Crystal record: ZrHf2PdSi4 (Pm)

ZrHf2PdSi4 was built from ZrTi2PdSi4 (Pm; itself made from TiSi by substitution) by replacing Ti by Hf.

We optimised the atoms and lattice with plane-wave PBEsol in VASP, keeping the symmetry. For comparison we relaxed it with the machine-learned potential PET-OMat-S.

Computing times, on virtual CPUs of a shared server
Method | k-points | One run
PBEsol (VASP) | 8×10×6 | 3.3 min on 2 CPUs
PET-OMat-S | n/a | under 1 s on 1 CPU
One run is the wall time to compute the 8-atom cell from scratch, at fixed geometry with those k-points, plus any analysis of its bands, orbitals and charges, which differs between methods.

The density of states is a broadened average over interpolated bands, and can be 20% or more from the value at the Fermi level itself.

The crystal is monoclinic (Pm). Its primitive cell in JSON:
{"lattice_angstrom": [[-0.1559, 5.1277, 0.0], [0.0, 0.0, 3.7287], [6.9108, 0.0908, 0.0]], "species": ["Si", "Si", "Si", "Si", "Hf", "Hf", "Zr", "Pd"], "fractional": [[0.8584, 0.5, 0.5568], [0.1492, 0.0, 0.4752], [0.3625, 0.0, 0.9399], [0.6334, 0.5, 0.0486], [0.6336, 0.0, 0.3251], [0.863, 0.0, 0.8287], [0.1169, 0.5, 0.1921], [0.3829, 0.5, 0.6336]]}

Method | Formation energy (eV/atom) | Volume per atom (Å³) | Bulk modulus (GPa) | Density of states within 0.4 eV of E_F (states/eV per atom)
PBEsol | −0.690 | 16.52 | n/a | 0.49
PET-OMat-S | −0.636 | 16.98 | 123 | n/a

It has no band gap in PBEsol.

At 0 K, PET-OMat-S finds no imaginary vibration in a supercell of 32 atoms.